Relaxed structures: MoSSe

Superlattices of MoSSe and MoSTe were built with (0001) interfaces. Each has n planes of Se and then n of Te, and n was varied. Each stands free: its atoms and lattice relaxed, so the two kinds of layer share one in-plane lattice. The two pure crystals are given unstrained, in the same structure.

Mo2S2TeSe (R3m), 2 + 2 superlattice, relaxed in PBE+D3(BJ):
{"group": "R3m", "cell": {"a": 3.271, "c": 75.315}, "sites": [["Mo", "3a", 0, 0, 0.0016], ["Mo", "3a", 0, 0, 0.2485], ["Mo", "3a", 0, 0, 0.4957], ["Mo", "3a", 0, 0, 0.7488], ["S", "3a", 0, 0, 0.1426], ["S", "3a", 0, 0, 0.3955], ["S", "3a", 0, 0, 0.6482], ["S", "3a", 0, 0, 0.8953], ["Se", "3a", 0, 0, 0.438], ["Se", "3a", 0, 0, 0.6907], ["Te", "3a", 0, 0, 0.1881], ["Te", "3a", 0, 0, 0.9408]]}
